Relaxed structures: Sc2InGaO6

In Sc2InGaO6, one Ga atom in 4 was replaced by Al or Sn. All runs used one cell of 40 atoms, in which the atoms and the lattice relaxed.

Sn substituting for Ga in Sc2InGaO6 (R3), 1 in 4, relaxed in PBEsol (VASP):
{"group": "R3", "cell": {"a": 10.669, "c": 14.264}, "sites": [["Ga", "9b", 0.0024, 0.5011, 0.3541], ["In", "3a", 0, 0, 0.8581], ["In", "9b", 0.0015, 0.5016, 0.8617], ["O", "9b", 0.0044, 0.8273, 0.0795], ["O", "9b", 0.0058, 0.3464, 0.7459], ["O", "9b", 0.0071, 0.8487, 0.747], ["O", "9b", 0.0255, 0.1859, 0.5842], ["O", "9b", 0.0266, 0.6871, 0.5864], ["O", "9b", 0.1528, 0.0119, 0.2497], ["O", "9b", 0.1628, 0.6821, 0.0828], ["O", "9b", 0.1629, 0.4762, 0.5847], ["Sc", "3a", 0, 0, 0.1381], ["Sc", "3a", 0, 0, 0.6457], ["Sc", "9b", 0.0083, 0.5046, 0.6469], ["Sc", "9b", 0.1675, 0.3381, 0.478], ["Sn", "3a", 0, 0, 0.3554]]}
